Computed properties of TiNiCuZn (P4mm)

The starting structure is that of NiZn (Pm-3m), with half of the Zn replaced by Ti and half of the Ni replaced by Cu in one ordered arrangement.

PBE: plane-wave DFT (VASP), gave the structure
PET-OMat-S: machine-learned potential, relaxed for itself
r2SCAN+rVV10: meta-GGA DFT (VASP), at the PBE geometry

Computing times, on virtual CPUs of a shared server
Method | k-points | Work | Runs | Total CPU time
PBE (VASP) | 5×7×1 or 12×12×6 | 4 cells of 4 to 16 atoms, relaxed, some with phonons | 46 | 5.7 h
r2SCAN+rVV10 (VASP) | 5×7×1 or 12×12×6 | 4 cells of 4 to 16 atoms, fixed geometry | 4 | 12 h
PET-OMat-S | n/a | 4 cells of 4 to 16 atoms, relaxed, some with phonons and elastic constants | 52 | under 20 s
This crystal was computed as one of a series. A total includes any relaxation, mostly from another method's geometry, and further runs for band edges, spin states, other properties or references, whose cells and meshes can differ.

The properties listed below are for a state with no moment on Ni. The Fermi velocity is from interpolated bands, which at times puts it 10 to 20% too low. The density of states is a broadened average over interpolated bands, and can be 20% or more from the value at the Fermi level itself.

Tetragonal, P4mm (No. 99), with a = 3.050 Å, c = 5.811 Å
Ti 1b (1/2, 1/2, 0.232)
Ni 1a (0, 0, 0.016)
Cu 1a (0, 0, 0.503)
Zn 1b (1/2, 1/2, 0.749)

At 0 K, PBE finds no imaginary vibration at the zone centre.

Formation energy (eV/atom): PBE gives −0.218, PET-OMat-S gives −0.226
Volume per atom (Å³): PBE gives 13.51, PET-OMat-S gives 13.35
Bulk modulus (GPa): PET-OMat-S gives 126
Density of states at E_F (states/eV per atom): PBE gives 0.73, r2SCAN+rVV10 gives 0.63
Highest phonon at Γ (cm⁻¹): PBE gives 257, PET-OMat-S gives 258
Mean Fermi velocity (10⁵ m/s): PBE gives 3.1, r2SCAN+rVV10 gives 3.5

It has no band gap in PBE, and the states at the Fermi level are mainly Ti d and Ni d.